Y5FeAg4 (P4/mmm)

This crystal was built from Sc5NiAg4 (P4/mmm) by replacing Ni by Fe, then replacing Sc by Y.

We optimised the atoms and lattice with plane-wave PBEsol in our DFT code, keeping the symmetry. We then ran r2SCAN (VASP) on the result. For comparison we relaxed it with the hybrid HSE06 (our DFT code) and the machine-learned potential MACE-MPA-0.

Computing times, on virtual CPUs of a shared AMD EPYC server
Method | k-points | One run
PBEsol (our DFT code) | 10×10×2 | 1.7 min on 1 CPU
r2SCAN (VASP) | 10×10×2 | not given
HSE06 (our DFT code) | 10×10×2 | 71 s on 16 CPUs
MACE-MPA-0 | n/a | under 1 s on 1 CPU
PBEsol+DMFT (w2dynamics) | 10×10×2 | not given
One run is the wall time to compute the 10-atom cell from scratch, at fixed geometry with those k-points, plus any analysis of its bands, orbitals and charges, which differs between methods. DMFT's k-points and times are for primitive cells, which can have fewer atoms, and one run covers its bands and all the iterations of its loop.

HSE06 tends to make a metal's bands too wide and its moments too large, so a GGA is often nearer to measurement. The density of states is a broadened average over interpolated bands, and can be 20% or more from the value at the Fermi level itself. Bulk Y5FeAg4 was computed with parallel spins. At its relaxed geometry under PBEsol, the lower of two antiparallel starts ends within 15 meV per magnetic atom, so the true order is left open.

The crystal is tetragonal (P4/mmm). Its primitive cell in extended XYZ format, in Å:
10
Lattice="3.4828 0 0 0 3.4828 0 0 0 18.1781" pbc="T T T"
Y 0 0 0
Y 0 0 3.72
Y 0 0 14.458
Y 0 0 7.491
Y 0 0 10.688
Fe 1.741 1.741 9.089
Ag 1.741 1.741 1.851
Ag 1.741 1.741 16.327
Ag 1.741 1.741 5.591
Ag 1.741 1.741 12.587

Property | Method and value
Formation energy (eV/atom) | PBEsol gives −0.231, MACE-MPA-0 gives −0.243
Spin moment per atom (μB) | PBEsol gives 0.12, HSE06 gives 0.30, r2SCAN gives 0.16
Volume per atom (Å³) | PBEsol gives 22.05, MACE-MPA-0 gives 23.53
Bulk modulus (GPa) | MACE-MPA-0 gives 63
Density of states at E_F (states/eV per atom) | PBEsol gives 0.97, HSE06 gives 0.48, r2SCAN gives 0.88

It has no band gap in PBEsol, and the states at the Fermi level are mainly Y d and Fe d. It has none in HSE06 either. Dynamical mean-field theory (PBEsol+DMFT in w2dynamics; U = 6.6 eV and J = 0.82 eV on Fe d) describes the paramagnet at 600 K. Such results depend on U and J. The paramagnet is a metal whose quasiparticles are damped, so its mass enhancement is rough. It has a mass enhancement of 1.5 and unscreened d moments of up to 1.2 μB.

At 0 K, MACE-MPA-0 finds no imaginary vibration in a supercell of 40 atoms.